Relaxed structures: HfAg5Sn2

Biaxial strain was applied to HfAg5Sn2 in the (100) plane. Positive strain is tensile. Indices refer to the conventional cell of the ordered crystal (Pmm2). The atoms and the rest of the lattice relaxed, so that the only stress is the imposed one.

HfAg5Sn2 (Pmm2), -1% biaxial strain in the (100) plane, relaxed in r2SCAN (VASP):
{"group": "Pmm2", "cell": {"a": 4.752, "b": 5.832, "c": 5.555}, "sites": [["Ag", "1c", 0.5, 0, 0.3503], ["Ag", "2g", 0, 0.2482, 0.1543], ["Ag", "2h", 0.5, 0.2557, 0.8487], ["Hf", "1b", 0, 0.5, 0.6351], ["Sn", "1a", 0, 0, 0.691], ["Sn", "1d", 0.5, 0.5, 0.3176]]}

HfAg5Sn2 (Pmm2), -1% biaxial strain in the (100) plane, relaxed in PBEsol (VASP):
{"group": "Pmm2", "cell": {"a": 4.755, "b": 5.877, "c": 5.297}, "sites": [["Ag", "1c", 0.5, 0, 0.3439], ["Ag", "2g", 0, 0.2484, 0.1607], ["Ag", "2h", 0.5, 0.251, 0.8443], ["Hf", "1b", 0, 0.5, 0.6548], ["Sn", "1a", 0, 0, 0.677], ["Sn", "1d", 0.5, 0.5, 0.3144]]}

HfAg5Sn2 (Pmm2), +1% biaxial strain in the (100) plane, relaxed in r2SCAN (VASP):
{"group": "Pmm2", "cell": {"a": 4.663, "b": 5.95, "c": 5.668}, "sites": [["Ag", "1c", 0.5, 0, 0.3523], ["Ag", "2g", 0, 0.2457, 0.1545], ["Ag", "2h", 0.5, 0.2585, 0.8493], ["Hf", "1b", 0, 0.5, 0.6319], ["Sn", "1a", 0, 0, 0.694], ["Sn", "1d", 0.5, 0.5, 0.314]]}

HfAg5Sn2 (Pmm2), +1% biaxial strain in the (100) plane, relaxed in PBEsol (VASP):
{"group": "Pmm2", "cell": {"a": 4.665, "b": 5.996, "c": 5.404}, "sites": [["Ag", "1c", 0.5, 0, 0.3452], ["Ag", "2g", 0, 0.2469, 0.1603], ["Ag", "2h", 0.5, 0.2526, 0.8455], ["Hf", "1b", 0, 0.5, 0.6517], ["Sn", "1a", 0, 0, 0.6796], ["Sn", "1d", 0.5, 0.5, 0.312]]}

HfAg5Sn2 (Pmm2), +2% biaxial strain in the (100) plane, relaxed in r2SCAN (VASP):
{"group": "Pmm2", "cell": {"a": 4.621, "b": 6.009, "c": 5.724}, "sites": [["Ag", "1c", 0.5, 0, 0.3541], ["Ag", "2g", 0, 0.244, 0.1548], ["Ag", "2h", 0.5, 0.2603, 0.8494], ["Hf", "1b", 0, 0.5, 0.63], ["Sn", "1a", 0, 0, 0.6957], ["Sn", "1d", 0.5, 0.5, 0.3118]]}

HfAg5Sn2 (Pmm2), +2% biaxial strain in the (100) plane, relaxed in PBEsol (VASP):
{"group": "Pmm2", "cell": {"a": 4.623, "b": 6.055, "c": 5.458}, "sites": [["Ag", "1c", 0.5, 0, 0.3459], ["Ag", "2g", 0, 0.2458, 0.1603], ["Ag", "2h", 0.5, 0.2538, 0.8458], ["Hf", "1b", 0, 0.5, 0.65], ["Sn", "1a", 0, 0, 0.6813], ["Sn", "1d", 0.5, 0.5, 0.3107]]}

HfAg5Sn2 (Pmm2), +2% biaxial strain in the (100) plane, other dimensions held, relaxed in r2SCAN (VASP):
{"group": "Pmm2", "cell": {"a": 4.707, "b": 6.009, "c": 5.724}, "sites": [["Ag", "1c", 0.5, 0, 0.3489], ["Ag", "2g", 0, 0.2461, 0.1545], ["Ag", "2h", 0.5, 0.26, 0.8491], ["Hf", "1b", 0, 0.5, 0.6314], ["Sn", "1a", 0, 0, 0.6965], ["Sn", "1d", 0.5, 0.5, 0.3159]]}

HfAg5Sn2 (Pmm2), +2% biaxial strain in the (100) plane, other dimensions held, relaxed in PBEsol (VASP):
{"group": "Pmm2", "cell": {"a": 4.708, "b": 6.055, "c": 5.458}, "sites": [["Ag", "1c", 0.5, 0, 0.3437], ["Ag", "2g", 0, 0.2473, 0.1601], ["Ag", "2h", 0.5, 0.2542, 0.8455], ["Hf", "1b", 0, 0.5, 0.6509], ["Sn", "1a", 0, 0, 0.6811], ["Sn", "1d", 0.5, 0.5, 0.3131]]}
